CdPtAl2 (Fm-3m)

This crystal was derived from LiPtAl2 (Fm-3m) by replacing Li by Cd.

Structure relaxed by PBEsol in the program Quantum ESPRESSO. Relaxed separately: the machine-learned potential PET-OMAD-S and SCAN (VASP).

Computing times, on virtual CPUs of a shared Intel Xeon server
Method | k-points | One run
PBEsol (Quantum ESPRESSO) | 10×10×10 | 73 s on 1 CPU
SCAN (VASP) | 10×10×10 | not given
PET-OMAD-S | n/a | under 1 s on 1 CPU
One run is the wall time to compute the 4-atom cell from scratch, at fixed geometry with those k-points, plus any analysis of its bands, orbitals and charges, which differs between methods.

A machine-learned potential finds that this structure, once disturbed, distorts and gains at least 262 meV per atom. PBEsol: This metal's shear constants change too much with the k-mesh or smearing to give. The Fermi velocity is from interpolated bands, which at times puts it 10 to 20% too low. The density of states is a broadened average over interpolated bands, and can be 20% or more from the value at the Fermi level itself.

Formation energy (eV/atom): PBEsol gives −0.250, PET-OMAD-S gives −0.285, SCAN gives −0.427
Volume per atom (Å³): PBEsol gives 15.87, PET-OMAD-S gives 15.93, SCAN gives 15.50
Density of states at E_F (states/eV per atom): PBEsol gives 0.50, SCAN gives 0.33
Highest phonon at Γ (cm⁻¹): PBEsol gives 229, PET-OMAD-S gives 230
Mean Fermi velocity (10⁵ m/s): PBEsol gives 6.7, SCAN gives 7.7

It has no band gap in PBEsol.

At 0 K, PBEsol finds it unstable against strain.

The crystal is cubic (Fm-3m). Its primitive cell in extended XYZ format, in Å:
4
Lattice="0 3.1659 3.1659 3.1659 0 3.1659 3.1659 3.1659 0" pbc="T T T"
Cd 0 0 0
Al 1.583 1.583 1.583
Al 4.749 4.749 4.749
Pt 3.166 3.166 3.166